Relaxed structures: Cs2ZrI3Cl3

In Cs2ZrI3Cl3, every Zr atom was replaced by Ti or Hf. Each began in the structure of Cs2ZrI3Cl3, and the atoms and the lattice relaxed within its symmetry.

Cs2TiI3Cl3 (Fmm2), relaxed in PBEsol (Quantum ESPRESSO):
{"group": "Fmm2", "cell": {"a": 10.785, "b": 10.807, "c": 11.155}, "sites": [["Cl", "4a", 0, 0, 0.781], ["Cl", "8c", 0, 0.2136, 0.9936], ["Cs", "8b", 0.25, 0.25, 0.2513], ["I", "4a", 0, 0, 0.2398], ["I", "8d", 0.2444, 0, 0.5009], ["Ti", "4a", 0, 0, 0.9878]]}

Cs2TiI3Cl3 (Fmm2), relaxed in r2SCAN (VASP):
{"group": "Fmm2", "cell": {"a": 11.003, "b": 11.013, "c": 11.402}, "sites": [["Cl", "4a", 0, 0, 0.7849], ["Cl", "8c", 0, 0.2112, 0.9936], ["Cs", "8b", 0.25, 0.25, 0.2509], ["I", "4a", 0, 0, 0.2366], ["I", "8d", 0.2465, 0, 0.5001], ["Ti", "4a", 0, 0, 0.9892]]}

Cs2HfI3Cl3 (Fmm2), relaxed in PBEsol (Quantum ESPRESSO) (doubtful: two programs disagree under PBEsol):
{"group": "Fmm2", "cell": {"a": 10.85, "b": 11.121, "c": 11.327}, "sites": [["Cl", "4a", 0, 0, 0.2231], ["Cl", "8d", 0.2233, 0, 0.0068], ["Cs", "8b", 0.25, 0.25, 0.2494], ["Hf", "4a", 0, 0, 0.0094], ["I", "4a", 0, 0, 0.7555], ["I", "8c", 0, 0.2434, 0.4997]]}

Cs2HfI3Cl3 (Fmm2), relaxed in r2SCAN (VASP) (doubtful: two programs disagree under PBEsol):
{"group": "Fmm2", "cell": {"a": 11.047, "b": 11.281, "c": 11.546}, "sites": [["Cl", "4a", 0, 0, 0.2191], ["Cl", "8d", 0.2196, 0, 0.0069], ["Cs", "8b", 0.25, 0.25, 0.2495], ["Hf", "4a", 0, 0, 0.0092], ["I", "4a", 0, 0, 0.7588], ["I", "8c", 0, 0.2457, 0.5001]]}
